Relaxed structures: Ag2CuAlSe4

One point defect at a time was put into Ag2CuAlSe4: Ag vacancy (site 1 of 2); Se-on-Ag antisite (site 1 of 2); O interstitial. The perfect cell has 32 atoms. Its lattice was held, and the atoms relaxed.

A neutral Ag vacancy (site 1 of 2) in Ag2CuAlSe4 (I-4), 32-atom cell, relaxed in r2SCAN:
{"group": "I-4", "cell": {"a": 8.249, "c": 22.348}, "sites": [["Ag", "2b", 0, 0, 0.5], ["Ag", "2c", 0, 0.5, 0.25], ["Ag", "2d", 0, 0.5, 0.75], ["Ag", "8g", 0.2478, 0.7512, 0.8777], ["Al", "8g", 0.2407, 0.2504, 0.8771], ["Cu", "4e", 0, 0, 0.2512], ["Cu", "4f", 0, 0.5, 0.5031], ["Se", "8g", 0.0119, 0.2548, 0.9422], ["Se", "8g", 0.0141, 0.7649, 0.6862], ["Se", "8g", 0.015, 0.7678, 0.1873], ["Se", "8g", 0.0192, 0.2681, 0.4381]]}

A neutral Ag vacancy (site 1 of 2) in Ag2CuAlSe4 (I-4), 32-atom cell, relaxed in PBEsol:
{"group": "I-4", "cell": {"a": 8.139, "c": 22.341}, "sites": [["Ag", "2b", 0, 0, 0.5], ["Ag", "2c", 0, 0.5, 0.25], ["Ag", "2d", 0, 0.5, 0.75], ["Ag", "8g", 0.2457, 0.751, 0.8779], ["Al", "8g", 0.2394, 0.2498, 0.8776], ["Cu", "4e", 0, 0, 0.2515], ["Cu", "4f", 0, 0.5, 0.5035], ["Se", "8g", 0.0094, 0.2492, 0.9443], ["Se", "8g", 0.0112, 0.7634, 0.6864], ["Se", "8g", 0.0115, 0.7668, 0.1878], ["Se", "8g", 0.0152, 0.2673, 0.4386]]}

A neutral Se-on-Ag antisite (site 1 of 2) in Ag2CuAlSe4 (I-4), 32-atom cell, relaxed in r2SCAN:
{"group": "I-4", "cell": {"a": 8.249, "c": 22.348}, "sites": [["Ag", "2b", 0, 0, 0.5], ["Ag", "2c", 0, 0.5, 0.25], ["Ag", "2d", 0, 0.5, 0.75], ["Ag", "8g", 0.2454, 0.7479, 0.374], ["Al", "8g", 0.2458, 0.2534, 0.3734], ["Cu", "4e", 0, 0, 0.2526], ["Cu", "4f", 0, 0.5, 0.0036], ["Se", "2a", 0, 0, 0], ["Se", "8g", 0.0133, 0.2736, 0.9379], ["Se", "8g", 0.0145, 0.7688, 0.1888], ["Se", "8g", 0.0161, 0.7628, 0.6869], ["Se", "8g", 0.0162, 0.2639, 0.4373]]}

A neutral Se-on-Ag antisite (site 1 of 2) in Ag2CuAlSe4 (I-4), 32-atom cell, relaxed in PBEsol:
{"group": "I-4", "cell": {"a": 8.139, "c": 22.341}, "sites": [["Ag", "2b", 0, 0, 0.5], ["Ag", "2c", 0, 0.5, 0.25], ["Ag", "2d", 0, 0.5, 0.75], ["Ag", "8g", 0.2464, 0.2522, 0.1253], ["Al", "8g", 0.2457, 0.2524, 0.3731], ["Cu", "4e", 0, 0, 0.2526], ["Cu", "4f", 0, 0.5, 0.0043], ["Se", "2a", 0, 0, 0], ["Se", "8g", 0.011, 0.7619, 0.6874], ["Se", "8g", 0.0111, 0.275, 0.9381], ["Se", "8g", 0.0116, 0.7676, 0.1896], ["Se", "8g", 0.0128, 0.262, 0.4375]]}

A neutral O interstitial in Ag2CuAlSe4 (I-4), 32-atom cell, relaxed in r2SCAN:
33
Lattice="-5.8332 -5.8332 0 5.8332 -5.8332 0 0 -5.8332 11.1739" pbc="T T T"
Ag -0.014 -5.961 0.013
Se -1.483 -10.194 1.276
Se 1.572 -7.579 1.253
Se -4.316 -7.555 1.43
Se -1.455 -4.295 1.368
Al -0.029 -8.801 2.559
Ag -3.296 -5.538 2.721
Ag 2.884 -5.925 2.772
Al -0.004 -2.996 2.764
O -0.959 -7.438 3.083
Se 4.554 -7.345 4.147
Se 1.257 -4.475 4.17
Se 1.021 -10.038 4.288
Se -1.749 -6.835 4.529
Ag 2.858 -8.693 5.548
Cu -0.096 -11.71 5.568
Ag -3.024 -8.832 5.644
Cu -0.062 -5.702 5.7
Se 1.401 -12.915 6.958
Se -1.505 -10.442 6.987
Se 4.257 -10.313 7.036
Se 1.377 -7.097 6.979
Ag -0.003 -8.81 8.327
Ag 0.051 -14.621 8.389
Al -2.936 -11.743 8.384
Al 2.854 -11.677 8.404
Se -1.638 -7.34 9.703
Se -1.657 -13.223 9.767
Se -4.187 -10.284 9.785
Se 1.569 -10.245 9.803
Cu -2.818 -8.85 11.088
Cu 2.91 -8.825 11.164
Ag 0.047 -5.989 11.158

A neutral O interstitial in Ag2CuAlSe4 (I-4), 32-atom cell, relaxed in PBEsol:
33
Lattice="-5.7555 -5.7555 0 5.7555 -5.7555 0 0 -5.7555 11.1707" pbc="T T T"
Ag -0.013 -5.895 0.012
Se 1.578 -7.463 1.235
Se -1.481 -10.093 1.268
Se -4.241 -7.432 1.425
Se -1.451 -4.277 1.363
Al -0.008 -8.708 2.55
Ag -3.267 -5.458 2.741
Ag 2.825 -5.838 2.769
Al -0.013 -2.954 2.763
O -0.911 -7.313 3.062
Se 4.457 -7.229 4.153
Se 1.259 -4.416 4.187
Se 1.022 -9.917 4.32
Se -1.74 -6.731 4.503
Cu -0.102 -11.568 5.577
Ag -2.967 -8.698 5.62
Ag 2.817 -8.568 5.555
Cu -0.073 -5.614 5.7
Se 1.377 -12.769 6.95
Se -1.485 -10.277 6.965
Se 4.202 -10.138 7.029
Se 1.322 -7.029 6.959
Ag -0.006 -8.708 8.331
Ag 0.056 -14.427 8.388
Al -2.908 -11.592 8.37
Al 2.815 -11.52 8.409
Se -1.577 -7.247 9.718
Se -1.616 -13.061 9.768
Se -4.151 -10.135 9.792
Se 1.521 -10.099 9.821
Cu -2.759 -8.743 11.076
Cu 2.875 -8.706 11.163
Ag 0.061 -5.905 11.164
